Computed properties of Mg2PbHg9S6Te6 (Cm)

This crystal was built from BeCd3S2Te2 (R3m; itself made from BeZn3S4 by substitution) by replacing Cd by Hg, then replacing 66.7% of the Be by Mg in an ordered pattern, then replacing Be by Pb.

The geometry is from r2SCAN (our DFT code, 500 eV cutoff) under symmetry constraints. Single-point runs followed with the hybrid B3LYP (VASP). Values from PBEsol (our DFT code) follow a separate relaxation.

Computing times, on virtual CPUs of a shared AMD EPYC server
Method | k-points | One run
r2SCAN (our DFT code) | 3×3×2 | 3 min on 6 CPUs
r2SCAN (VASP) | 3×3×2 | not given
PBEsol (our DFT code) | 3×3×2 | 3.2 min on 2 CPUs
r2SCAN+SOC (our DFT code) | 3×3×2 | 3.8 min on 8 CPUs
MS-B86bl (VASP) | 3×3×2 | not given
B3LYP (VASP) | 2×2×1 | not given
HSE06 (our DFT code) | 2×2×1 | 4 min on 2 CPUs
One run is the wall time to compute the 24-atom cell from scratch, at fixed geometry with those k-points, plus any analysis of its bands, orbitals and charges, which differs between methods. Semilocal runs correct the energies, forces and stresses of HSE06 (our DFT code) for a coarse k-mesh, and a single run's time leaves them out.

An atom moved by 1.0 Å as the cell relaxed, so its bonds may not be those that it was built with. Spin-orbit coupling is left out of the properties listed below, though the crystal holds Hg, Pb and Te. The formation energy's elemental references include the S8 molecule. B3LYP is a global hybrid with parameters that were fitted to molecules.

Band gap (eV): r2SCAN gives 0.00, B3LYP gives 0.43, PBEsol gives 0.00
Formation energy (eV/atom): r2SCAN gives −0.328, PBEsol gives −0.250
Volume per atom (Å³): r2SCAN gives 30.84, PBEsol gives 29.97

It has no band gap in r2SCAN.

At 0 K, the machine-learned potential PET-OMAD-S finds no imaginary vibration at the zone centre.

Monoclinic, Cm (No. 8), with a = 7.635 Å, b = 13.255 Å, c = 14.840 Å, β = 99.7°
Mg 4b (0.080, 0.3323, 0.2389)
Pb 2a (0.080, 0, 0.2221)
S 4b (0.022, 0.1652, 0.5642), 2a (0.523, 0, 0.5633), 4b (0.021, 0.3329, 0.0705), 2a (0.005, 0, 0.0235)
Hg 4b (0.329, 0.3293, 0.0095), 2a (0.343, 0, 0.0111), 4b (0.076, 0.1615, 0.7383), 2a (0.587, 0, 0.7372), 2a (0.844, 0, 0.5109), 4b (0.338, 0.1647, 0.5161)
Te 4b (0.266, 0.3294, 0.8148), 2a (0.280, 0, 0.8165), 2a (0.760, 0, 0.3173), 4b (0.282, 0.1744, 0.3217)